Relaxed structures: ZnC2S4

A uniaxial stress strained ZnC2S4 along [001]. Positive strain is tensile. Indices refer to the conventional cell of the ordered crystal (P21/c). The atoms and the rest of the lattice relaxed, so that the only stress is the imposed one.

ZnC2S4 (P21/c), relaxed in rev-vdW-DF2 (Quantum ESPRESSO):
{"group": "P2_1/c", "cell": {"a": 6.306, "b": 6.066, "c": 7.594, "beta": 117.28}, "sites": [["C", "4e", 0.473, 0.6069, 0.4454], ["S", "4e", 0.2007, 0.7287, 0.3628], ["S", "4e", 0.3237, 0.2411, 0.1029], ["Zn", "2a", 0, 0, 0]]}

ZnC2S4 (P21/c), -0.5% uniaxial strain along [001], relaxed in r2SCAN+D3(BJ) (VASP):
{"group": "P2_1/c", "cell": {"a": 6.288, "b": 6.11, "c": 7.541, "beta": 117.37}, "sites": [["C", "4e", 0.4718, 0.6065, 0.4432], ["S", "4e", 0.1992, 0.7224, 0.3585], ["S", "4e", 0.3252, 0.2366, 0.1042], ["Zn", "2a", 0, 0, 0]]}

ZnC2S4 (P21/c), -0.5% uniaxial strain along [001], relaxed in rev-vdW-DF2 (Quantum ESPRESSO):
{"group": "P2_1/c", "cell": {"a": 6.307, "b": 6.077, "c": 7.558, "beta": 117.22}, "sites": [["C", "4e", 0.4732, 0.607, 0.4455], ["S", "4e", 0.201, 0.7286, 0.3629], ["S", "4e", 0.3234, 0.2412, 0.1026], ["Zn", "2a", 0, 0, 0]]}

ZnC2S4 (P21/c), -1% uniaxial strain along [001], relaxed in r2SCAN+D3(BJ) (VASP):
{"group": "P2_1/c", "cell": {"a": 6.287, "b": 6.12, "c": 7.503, "beta": 117.3}, "sites": [["C", "4e", 0.4721, 0.6066, 0.4434], ["S", "4e", 0.1996, 0.7225, 0.3588], ["S", "4e", 0.3247, 0.2368, 0.1037], ["Zn", "2a", 0, 0, 0]]}

ZnC2S4 (P21/c), -1% uniaxial strain along [001], relaxed in rev-vdW-DF2 (Quantum ESPRESSO):
{"group": "P2_1/c", "cell": {"a": 6.307, "b": 6.091, "c": 7.519, "beta": 117.15}, "sites": [["C", "4e", 0.4734, 0.607, 0.4456], ["S", "4e", 0.2014, 0.7284, 0.3629], ["S", "4e", 0.323, 0.2412, 0.1023], ["Zn", "2a", 0, 0, 0]]}

ZnC2S4 (P21/c), -1.5% uniaxial strain along [001], relaxed in r2SCAN+D3(BJ) (VASP):
{"group": "P2_1/c", "cell": {"a": 6.287, "b": 6.132, "c": 7.465, "beta": 117.23}, "sites": [["C", "4e", 0.4723, 0.6066, 0.4435], ["S", "4e", 0.2001, 0.7224, 0.3589], ["S", "4e", 0.3244, 0.2369, 0.1034], ["Zn", "2a", 0, 0, 0]]}

ZnC2S4 (P21/c), -1.5% uniaxial strain along [001], relaxed in rev-vdW-DF2 (Quantum ESPRESSO):
{"group": "P2_1/c", "cell": {"a": 6.307, "b": 6.103, "c": 7.481, "beta": 117.08}, "sites": [["C", "4e", 0.4736, 0.607, 0.4457], ["S", "4e", 0.2018, 0.7282, 0.3631], ["S", "4e", 0.3226, 0.2413, 0.102], ["Zn", "2a", 0, 0, 0]]}

ZnC2S4 (P21/c), -1.5% uniaxial strain along [001], other dimensions held, relaxed in r2SCAN+D3(BJ) (VASP):
{"group": "P2_1/c", "cell": {"a": 6.268, "b": 6.101, "c": 7.466, "beta": 117.12}, "sites": [["C", "4e", 0.4722, 0.6071, 0.4436], ["S", "4e", 0.1994, 0.7233, 0.3588], ["S", "4e", 0.324, 0.2384, 0.1034], ["Zn", "2a", 0, 0, 0]]}

ZnC2S4 (P21/c), -1.5% uniaxial strain along [001], other dimensions held, relaxed in rev-vdW-DF2 (Quantum ESPRESSO):
{"group": "P2_1/c", "cell": {"a": 6.286, "b": 6.066, "c": 7.482, "beta": 116.94}, "sites": [["C", "4e", 0.4736, 0.6075, 0.4458], ["S", "4e", 0.2012, 0.7293, 0.3631], ["S", "4e", 0.3224, 0.2429, 0.1022], ["Zn", "2a", 0, 0, 0]]}
